Computed properties of Co2ZrSi6 (P-3m1)

This crystal was modelled from Co2NiSi6 (P-3m1; itself made from CoSi2 by substitution) by replacing Ni by Zr.

Method
Structure relaxed by PBEsol in the program VASP. Relaxed separately: the machine-learned potential PET-OMat-S.

Computing times, on virtual CPUs of a shared server
Method | k-points | One run
PBEsol (VASP) | 9×9×3 | 87 s on 1 CPU
PET-OMat-S | n/a | under 1 s on 1 CPU
One run is the wall time to compute the 9-atom cell from scratch, at fixed geometry with those k-points, plus any analysis of its bands, orbitals and charges, which differs between methods.

The cell's proportions changed by 25% as it relaxed. The density of states is a broadened average over interpolated bands, and can be 20% or more from the value at the Fermi level itself. The properties listed below are for a state with no moment on Co.

Properties
Property | PBEsol | PET-OMat-S
Formation energy (eV/atom) | −0.559 | −0.433
Volume per atom (Å³) | 14.37 | 14.79
Bulk modulus (GPa) | n/a | 137
Density of states at E_F (states/eV per atom) | 0.30 | n/a

It has no band gap in PBEsol, and the states at the Fermi level are mainly Co d, Zr d and Si p.

Stability
At 0 K, PET-OMat-S finds no imaginary vibration in a supercell of 36 atoms.

Structure
The crystal is trigonal (P-3m1). Its primitive cell in POSCAR format:
Co2ZrSi6
1.0
3.6616 0 0
-1.8308 3.171 0
0 0 11.136
Si Co Zr
6 2 1
Direct
0.6667 0.3333 0.4367
0.3333 0.6667 0.5633
0.3333 0.6667 0.1549
0 0 0.2718
0 0 0.7282
0.6667 0.3333 0.8451
0.6667 0.3333 0.6441
0.3333 0.6667 0.3559
0 0 0